Relaxed structures: Ag4Zn2InGa

A uniaxial stress strained Ag4Zn2InGa along [001]. Positive strain is tensile. Indices refer to the conventional cell of the ordered crystal (Cmmm). On the tetragonal axes of the simpler crystal in which Ga and In aren't told apart, [001] is of the type <110>. The atoms and the rest of the lattice relaxed, so that the only stress is the imposed one.

Ag4Zn2InGa (Cmmm), relaxed in PBEsol (our DFT code):
{"group": "Cmmm", "cell": {"a": 5.825, "b": 7.722, "c": 5.895}, "sites": [["Ag", "8m", 0.25, 0.25, 0.2432], ["Ga", "2b", 0, 0.5, 0], ["In", "2d", 0, 0, 0.5], ["Zn", "2a", 0, 0, 0], ["Zn", "2c", 0, 0.5, 0.5]]}

Ag4Zn2InGa (Cmmm), relaxed in PBEsol+D3(BJ) (VASP):
{"group": "Cmmm", "cell": {"a": 5.756, "b": 7.601, "c": 5.785}, "sites": [["Ag", "8m", 0.25, 0.25, 0.2436], ["Ga", "2b", 0, 0.5, 0], ["In", "2d", 0, 0, 0.5], ["Zn", "2a", 0, 0, 0], ["Zn", "2c", 0, 0.5, 0.5]]}

Ag4Zn2InGa (Cmmm), relaxed in rMS-RPBEl (VASP):
{"group": "Cmmm", "cell": {"a": 5.842, "b": 7.87, "c": 5.932}, "sites": [["Ag", "8m", 0.25, 0.25, 0.2434], ["Ga", "2b", 0, 0.5, 0], ["In", "2d", 0, 0, 0.5], ["Zn", "2a", 0, 0, 0], ["Zn", "2c", 0, 0.5, 0.5]]}

Ag4Zn2InGa (Cmmm), -0.75% uniaxial strain along [001], relaxed in r2SCAN (our DFT code):
{"group": "Cmmm", "cell": {"a": 5.838, "b": 7.935, "c": 5.873}, "sites": [["Ag", "8m", 0.25, 0.25, 0.244], ["Ga", "2b", 0, 0.5, 0], ["In", "2d", 0, 0, 0.5], ["Zn", "2a", 0, 0, 0], ["Zn", "2c", 0, 0.5, 0.5]]}

Ag4Zn2InGa (Cmmm), -0.75% uniaxial strain along [001], relaxed in PBEsol (our DFT code):
{"group": "Cmmm", "cell": {"a": 5.82, "b": 7.779, "c": 5.848}, "sites": [["Ag", "8m", 0.25, 0.25, 0.2438], ["Ga", "2b", 0, 0.5, 0], ["In", "2d", 0, 0, 0.5], ["Zn", "2a", 0, 0, 0], ["Zn", "2c", 0, 0.5, 0.5]]}

Ag4Zn2InGa (Cmmm), -0.75% uniaxial strain along [001], relaxed in HSE06 (our DFT code):
{"group": "Cmmm", "cell": {"a": 5.944, "b": 8.06, "c": 5.807}, "sites": [["Ag", "8m", 0.25, 0.25, 0.2453], ["Ga", "2b", 0, 0.5, 0], ["In", "2d", 0, 0, 0.5], ["Zn", "2a", 0, 0, 0], ["Zn", "2c", 0, 0.5, 0.5]]}

Ag4Zn2InGa (Cmmm), +0.75% uniaxial strain along [001], relaxed in r2SCAN (our DFT code):
{"group": "Cmmm", "cell": {"a": 5.826, "b": 7.863, "c": 5.961}, "sites": [["Ag", "8m", 0.25, 0.25, 0.2429], ["Ga", "2b", 0, 0.5, 0], ["In", "2d", 0, 0, 0.5], ["Zn", "2a", 0, 0, 0], ["Zn", "2c", 0, 0.5, 0.5]]}

Ag4Zn2InGa (Cmmm), +0.75% uniaxial strain along [001], relaxed in PBEsol (our DFT code):
{"group": "Cmmm", "cell": {"a": 5.828, "b": 7.678, "c": 5.937}, "sites": [["Ag", "8m", 0.25, 0.25, 0.2426], ["Ga", "2b", 0, 0.5, 0], ["In", "2d", 0, 0, 0.5], ["Zn", "2a", 0, 0, 0], ["Zn", "2c", 0, 0.5, 0.5]]}

Ag4Zn2InGa (Cmmm), +0.75% uniaxial strain along [001], relaxed in HSE06 (our DFT code):
{"group": "Cmmm", "cell": {"a": 5.92, "b": 8.002, "c": 5.895}, "sites": [["Ag", "8m", 0.25, 0.25, 0.2446], ["Ga", "2b", 0, 0.5, 0], ["In", "2d", 0, 0, 0.5], ["Zn", "2a", 0, 0, 0], ["Zn", "2c", 0, 0.5, 0.5]]}

Ag4Zn2InGa (Cmmm), +1.5% uniaxial strain along [001], relaxed in r2SCAN (our DFT code):
{"group": "Cmmm", "cell": {"a": 5.833, "b": 7.808, "c": 6.006}, "sites": [["Ag", "8m", 0.25, 0.25, 0.2423], ["Ga", "2b", 0, 0.5, 0], ["In", "2d", 0, 0, 0.5], ["Zn", "2a", 0, 0, 0], ["Zn", "2c", 0, 0.5, 0.5]]}

Ag4Zn2InGa (Cmmm), +1.5% uniaxial strain along [001], relaxed in PBEsol (our DFT code):
{"group": "Cmmm", "cell": {"a": 5.825, "b": 7.64, "c": 5.981}, "sites": [["Ag", "8m", 0.25, 0.25, 0.242], ["Ga", "2b", 0, 0.5, 0], ["In", "2d", 0, 0, 0.5], ["Zn", "2a", 0, 0, 0], ["Zn", "2c", 0, 0.5, 0.5]]}

Ag4Zn2InGa (Cmmm), +1.5% uniaxial strain along [001], relaxed in PBEsol+D3(BJ) (VASP):
{"group": "Cmmm", "cell": {"a": 5.787, "b": 7.471, "c": 5.872}, "sites": [["Ag", "8m", 0.25, 0.25, 0.2425], ["Ga", "2b", 0, 0.5, 0], ["In", "2d", 0, 0, 0.5], ["Zn", "2a", 0, 0, 0], ["Zn", "2c", 0, 0.5, 0.5]]}

Ag4Zn2InGa (Cmmm), +1.5% uniaxial strain along [001], relaxed in rMS-RPBEl (VASP) (doubtful: it relaxed to a cell whose proportions differ from the given one's by over 8%):
{"group": "Cmmm", "cell": {"a": 6.046, "b": 7.466, "c": 6.021}, "sites": [["Ag", "8m", 0.25, 0.25, 0.242], ["Ga", "2b", 0, 0.5, 0], ["In", "2d", 0, 0, 0.5], ["Zn", "2a", 0, 0, 0], ["Zn", "2c", 0, 0.5, 0.5]]}

Ag4Zn2InGa (Cmmm), +1.5% uniaxial strain along [001], relaxed in HSE06 (our DFT code):
{"group": "Cmmm", "cell": {"a": 5.904, "b": 7.977, "c": 5.939}, "sites": [["Ag", "8m", 0.25, 0.25, 0.2442], ["Ga", "2b", 0, 0.5, 0], ["In", "2d", 0, 0, 0.5], ["Zn", "2a", 0, 0, 0], ["Zn", "2c", 0, 0.5, 0.5]]}

Ag4Zn2InGa (Cmmm), +1.5% uniaxial strain along [001], other dimensions held, relaxed in r2SCAN (our DFT code):
{"group": "Cmmm", "cell": {"a": 5.828, "b": 7.904, "c": 6.006}, "sites": [["Ag", "8m", 0.25, 0.25, 0.2425], ["Ga", "2b", 0, 0.5, 0], ["In", "2d", 0, 0, 0.5], ["Zn", "2a", 0, 0, 0], ["Zn", "2c", 0, 0.5, 0.5]]}

Ag4Zn2InGa (Cmmm), +1.5% uniaxial strain along [001], other dimensions held, relaxed in PBEsol (our DFT code):
{"group": "Cmmm", "cell": {"a": 5.824, "b": 7.728, "c": 5.981}, "sites": [["Ag", "8m", 0.25, 0.25, 0.2423], ["Ga", "2b", 0, 0.5, 0], ["In", "2d", 0, 0, 0.5], ["Zn", "2a", 0, 0, 0], ["Zn", "2c", 0, 0.5, 0.5]]}

Ag4Zn2InGa (Cmmm), +1.5% uniaxial strain along [001], other dimensions held, relaxed in HSE06 (our DFT code):
{"group": "Cmmm", "cell": {"a": 5.932, "b": 8.031, "c": 5.939}, "sites": [["Ag", "8m", 0.25, 0.25, 0.2444], ["Ga", "2b", 0, 0.5, 0], ["In", "2d", 0, 0, 0.5], ["Zn", "2a", 0, 0, 0], ["Zn", "2c", 0, 0.5, 0.5]]}
